Relaxed structures: Nb4W2Mo3

In Nb4W2Mo3, every W atom was replaced by V or Ru. Each began in the structure of Nb4W2Mo3, and the atoms and the lattice relaxed within its symmetry.

Nb4V2Mo3 (P-3m1), relaxed in PBEsol (VASP):
{"group": "P-3m1", "cell": {"a": 4.48, "c": 8.135}, "sites": [["Mo", "1a", 0, 0, 0], ["Mo", "2d", "1/3", "2/3", 0.4477], ["Nb", "2c", 0, 0, 0.3298], ["Nb", "2d", "1/3", "2/3", 0.1103], ["V", "2d", "1/3", "2/3", 0.771]]}
